Computed properties of Zr2VWC2 (Pm)

Zr2VWC2 was built from Nb2VWC2 (Pm; itself made from Nb2C by substitution) by replacing Nb by Zr.

How was it computed?
Structure relaxed by r2SCAN in our DFT code. Relaxed separately: PBEsol (our DFT code).

Computing times, on virtual CPUs of a shared AMD EPYC server
Method | k-points | One run
r2SCAN (our DFT code) | 8×12×7 | 1.9 min on 1 CPU
PBEsol (our DFT code) | 8×12×7 | 51 s on 1 CPU
r2SCAN-L (VASP) | 8×12×7 | not given
HSE06 (our DFT code) | 7×10×6 | 1.9 min on 4 CPUs
HSEsol (our DFT code) | 7×10×6 | 2 min on 4 CPUs
PBEsol+DMFT (w2dynamics) | 12×8×6 | not given
One run is the wall time to compute the 6-atom cell from scratch, at fixed geometry with those k-points, plus any analysis of its bands, orbitals and charges, which differs between methods. DMFT's k-points and times are for primitive cells, which can have fewer atoms, and one run covers its bands and all the iterations of its loop.

The formation energy's elemental references include diamond-cubic C. The plasma energy is the unscreened one, from the bands' slopes on the Fermi surface, which was sampled on a fine grid of its own, and not on the k-mesh. It is not the plasmon's energy, which is shifted by transitions between bands. Among metals that have been measured, Drude fits to optical data mostly come within 10% of such values for simple and noble metals. They are up to about 40% lower for transition metals and their compounds, and lower still for strongly correlated ones. The mean over directions is a root mean square. Spin-orbit coupling can matter with W: in tests on metals with 5d elements, it lowered the plasma energy by 5% typically and 17% at most. The product ρλ of resistivity and mean free path follows from the Fermi surface alone, which was sampled on a fine grid of its own, and not on the k-mesh. It assumes one mean free path λ for all electrons, and gives neither ρ nor λ by itself. The smaller it is, the less resistivity a thin film's or wire's surfaces add. As a guide to real films it is rough: among metals that have been measured, fits to resistivity against thickness match it for some, and are larger for most, at times tenfold. The mean over directions is a harmonic one. Spin-orbit coupling can matter with W: in tests on W and Pt, it raised ρλ by 10 to 25%.

Where are the atoms?
Monoclinic, Pm (No. 6), with a = 5.082 Å, b = 3.153 Å, c = 5.370 Å, β = 94.6°
C 1a (0.992, 0, 0.997), 1b (0.998, 1/2, 0.502)
V 1b (0.803, 1/2, 0.811)
Zr 1a (0.281, 0, 0.692), 1a (0.719, 0, 0.312)
W 1b (0.208, 1/2, 0.187)

What does the calculation predict?
Formation energy (eV/atom): r2SCAN gives −0.528, PBEsol gives −0.482
Volume per atom (Å³): r2SCAN gives 14.30, PBEsol gives 13.93
Drude plasma energy (mean over directions), in eV: r2SCAN gives 3.07, PBEsol gives 3.02
Resistivity times mean free path, ρλ (mean over directions), in 10⁻¹⁶ Ω m²: r2SCAN gives 16.5, PBEsol gives 16.1

It has no band gap in r2SCAN, and the states at the Fermi level are mainly Zr d, V d and W d. It has none in HSE06 or HSEsol either. In VASP, PBEsol gives a Drude plasma energy (mean over directions) of 3.17 eV (while in our DFT code it gives 3.02 eV). Dynamical mean-field theory (PBEsol+DMFT in w2dynamics; U = 4.9 eV and J = 0.64 eV on V d) describes the paramagnet at 600 K. Such results depend on U and J. The paramagnet is a Fermi liquid. It has a mass enhancement of 1.1 and no large unscreened d moment.

What is known of its stability?
At 0 K, PBEsol finds it unstable against strain.